Relaxed structures: MgPbO2

One point defect at a time was put into MgPbO2: O vacancy; Pb vacancy. The perfect cell has 32 atoms. Its lattice was held, and the atoms relaxed.

MgPbO2 (P4mm), relaxed in PBE+D3(BJ) (VASP):
{"group": "P4mm", "cell": {"a": 3.998, "c": 4.198}, "sites": [["Mg", "1a", 0, 0, 0.1301], ["O", "2c", 0, 0.5, 0.0548], ["Pb", "1b", 0.5, 0.5, 0.7602]]}

A neutral O vacancy in MgPbO2 (P4mm), 32-atom cell, spin-polarized, relaxed in PBE+D3(BJ) (VASP):
{"group": "Fmm2", "cell": {"a": 15.991, "b": 15.991, "c": 8.397}, "sites": [["Mg", "8d", 0.1215, 0, 0.5621], ["Mg", "8d", 0.136, 0, 0.0565], ["Mg", "16e", 0.123, 0.2485, 0.0568], ["O", "4a", 0, 0, 0.6083], ["O", "8b", 0.25, 0.25, 0.0908], ["O", "8c", 0, 0.2469, 0.1032], ["O", "8d", 0.2442, 0, 0.6036], ["O", "16e", 0.1237, 0.1211, 0.0868], ["O", "16e", 0.1237, 0.1266, 0.6008], ["Pb", "8c", 0, 0.1211, 0.2505], ["Pb", "8c", 0, 0.127, 0.7533], ["Pb", "16e", 0.2486, 0.1272, 0.744]]}

A neutral Pb vacancy in MgPbO2 (P4mm), 32-atom cell, relaxed in PBE+D3(BJ) (VASP):
{"group": "I4mm", "cell": {"a": 11.307, "c": 8.397}, "sites": [["Mg", "8d", 0, 0.2455, 0.7089], ["Mg", "8d", 0, 0.2472, 0.1682], ["O", "8c", 0.1224, 0.1224, 0.7638], ["O", "8c", 0.1254, 0.1254, 0.0977], ["O", "16e", 0.1266, 0.3711, 0.2348], ["Pb", "2a", 0, 0, 0.9442], ["Pb", "4b", 0, 0.5, 0.3752], ["Pb", "8c", 0.245, 0.245, 0.9006]]}
